Tetragonal Ti2Co2Pd from first principles

The starting structure is a calculated one from the Alexandria database (agm003022570).

Method
r2SCAN: meta-GGA DFT (our DFT code), gave the structure
HSE06: hybrid DFT (our DFT code), at the r2SCAN geometry
PBEsol: plane-wave DFT (our DFT code), relaxed for itself
PET-OMat-S: machine-learned potential, relaxed for itself

Computing times, on virtual CPUs of a shared AMD EPYC server
Method | k-points | One run
r2SCAN (our DFT code) | 5×5×11 | 44 s on 1 CPU
r2SCAN (VASP) | 5×5×11 | not given
PBEsol (our DFT code) | 5×5×11 | 23 s on 1 CPU
r2SCAN+rVV10 (our DFT code) | 5×5×11 | 31 s on 1 CPU
HSE06 (our DFT code) | 5×5×10 | 42 s on 6 CPUs
PET-OMat-S | n/a | under 1 s on 1 CPU
One run is the wall time to compute the 10-atom cell from scratch, at fixed geometry with those k-points, plus any analysis of its bands, orbitals and charges, which differs between methods.

The properties listed below are for a state with no moment on Co. HSE06 tends to make a metal's bands too wide and its moments too large, so a GGA is often nearer to measurement. The density of states is a broadened average over interpolated bands, and can be 20% or more from the value at the Fermi level itself.

Structure
The crystal is tetragonal (P4/mbm). Its primitive cell in POSCAR format:
Ti2Co2Pd
1.0
6.7867 0 0
0 6.7867 0
0 0 2.8819
Ti Co Pd
4 4 2
Direct
0.1661 0.6661 0
0.8339 0.3339 0
0.3339 0.1661 0
0.6661 0.8339 0
0.3697 0.8697 0.5
0.6303 0.1303 0.5
0.1303 0.3697 0.5
0.8697 0.6303 0.5
0 0 0.5
0.5 0.5 0.5

Stability
At 0 K, PBEsol finds no imaginary vibration at the zone centre.

Properties
Property | r2SCAN | HSE06 | PBEsol | PET-OMat-S
Formation energy (eV/atom) | −0.323 | n/a | −0.436 | −0.416
Volume per atom (Å³) | 13.27 | n/a | 13.04 | 13.57
Bulk modulus (GPa) | n/a | n/a | 194 | 169
Density of states at E_F (states/eV per atom) | 0.88 | 0.68 | 0.93 | n/a
Shear modulus (GPa) | n/a | n/a | 65 | 59
Debye temperature from elasticity (K) | n/a | n/a | 402 | 385

It has no band gap in r2SCAN, and the states at the Fermi level are mainly Ti d and Co d. It has none in HSE06 either. The force field EAM disagrees on the shear modulus, giving 36 GPa.